Crystal record: CaSbTe2F (P4/nmm)

CaSbTe2F was built from CaBiSe2F (P4/nmm) by replacing Bi by Sb, then replacing Se by Te.

rev-vdW-DF2: plane-wave DFT (VASP), gave the structure
PET-MAD-S 1.6+D3(BJ): machine-learned potential, relaxed for itself

Computing times, on virtual CPUs of a shared Intel Xeon server
Method | k-points | One run
rev-vdW-DF2 (VASP) | 6×6×2 | not given
r2SCAN+D3(BJ) (GPAW) | 6×6×2 | 18 min on 8 CPUs
PET-MAD-S 1.6+D3(BJ) | n/a | under 1 s on 1 CPU
One run is the wall time to compute the 10-atom cell from scratch, at fixed geometry with those k-points, plus any analysis of its bands, orbitals and charges, which differs between methods.

The crystal is tetragonal, P4/nmm (No. 129, origin choice 1), with a = 4.210 Å, c = 15.203 Å. Its sites are F 2a (0, 0, 0); Ca 2c (1/2, 0, 0.0805); Te 2c (1/2, 0, 0.3995), 2c (0, 1/2, 0.1787); Sb 2c (0, 1/2, 0.3625). Ca has 4 F at 2.44 Å; Sb has 5 Te at 2.79 to 3.03 Å.

At 0 K, PET-MAD-S 1.6+D3(BJ) finds almost no stiffness against one strain.

Formation energy (eV/atom): rev-vdW-DF2 gives −1.548, PET-MAD-S 1.6+D3(BJ) gives −1.681
Volume per atom (Å³): rev-vdW-DF2 gives 26.95, PET-MAD-S 1.6+D3(BJ) gives 26.48